Relaxed structures: AuI

Biaxial strain was applied to AuI in the (001) plane. Positive strain is tensile. The atoms and the rest of the lattice relaxed, so that the only stress is the imposed one.

AuI (P42/ncm), relaxed in PBE+D3(BJ) (VASP):
{"group": "P4_2/ncm", "origin": 2, "cell": {"a": 4.27, "c": 13.777}, "sites": [["Au", "4c", 0, 0, 0.5], ["I", "4e", 0.25, 0.25, 0.343]]}

AuI (P42/ncm), relaxed in LDA (GPAW):
{"group": "P4_2/ncm", "origin": 2, "cell": {"a": 4.11, "c": 13.988}, "sites": [["Au", "4c", 0, 0, 0.5], ["I", "4e", 0.25, 0.25, 0.3427]]}

AuI (P42/ncm), +1.5% biaxial strain in the (001) plane, relaxed in PBE+D3(BJ) (VASP):
{"group": "P4_2/ncm", "origin": 2, "cell": {"a": 4.334, "c": 13.561}, "sites": [["Au", "4c", 0, 0, 0.5], ["I", "4e", 0.25, 0.25, 0.3425]]}

AuI (P42/ncm), +1.5% biaxial strain in the (001) plane, relaxed in LDA (GPAW):
{"group": "P4_2/ncm", "origin": 2, "cell": {"a": 4.172, "c": 13.797}, "sites": [["Au", "4c", 0, 0, 0.5], ["I", "4e", 0.25, 0.25, 0.3424]]}

AuI (P42/ncm), +3% biaxial strain in the (001) plane, relaxed in PBE+D3(BJ) (VASP):
{"group": "P4_2/ncm", "origin": 2, "cell": {"a": 4.398, "c": 13.34}, "sites": [["Au", "4c", 0, 0, 0.5], ["I", "4e", 0.25, 0.25, 0.3418]]}

AuI (P42/ncm), +3% biaxial strain in the (001) plane, relaxed in LDA (GPAW):
{"group": "P4_2/ncm", "origin": 2, "cell": {"a": 4.233, "c": 13.595}, "sites": [["Au", "4c", 0, 0, 0.5], ["I", "4e", 0.25, 0.25, 0.3419]]}

AuI (P42/ncm), +4.5% biaxial strain in the (001) plane, relaxed in PBE+D3(BJ) (VASP):
{"group": "P4_2/ncm", "origin": 2, "cell": {"a": 4.462, "c": 13.111}, "sites": [["Au", "4c", 0, 0, 0.5], ["I", "4e", 0.25, 0.25, 0.341]]}

AuI (P42/ncm), +4.5% biaxial strain in the (001) plane, relaxed in LDA (GPAW):
{"group": "P4_2/ncm", "origin": 2, "cell": {"a": 4.295, "c": 13.385}, "sites": [["Au", "4c", 0, 0, 0.5], ["I", "4e", 0.25, 0.25, 0.3413]]}

AuI (P42/ncm), +4.5% biaxial strain in the (001) plane, other dimensions held, relaxed in PBE+D3(BJ) (VASP):
{"group": "P4_2/ncm", "origin": 2, "cell": {"a": 4.462, "c": 13.777}, "sites": [["Au", "4c", 0, 0, 0.5], ["I", "4e", 0.25, 0.25, 0.3479]]}

AuI (P42/ncm), +4.5% biaxial strain in the (001) plane, other dimensions held, relaxed in LDA (GPAW):
{"group": "P4_2/ncm", "origin": 2, "cell": {"a": 4.295, "c": 13.988}, "sites": [["Au", "4c", 0, 0, 0.5], ["I", "4e", 0.25, 0.25, 0.3476]]}
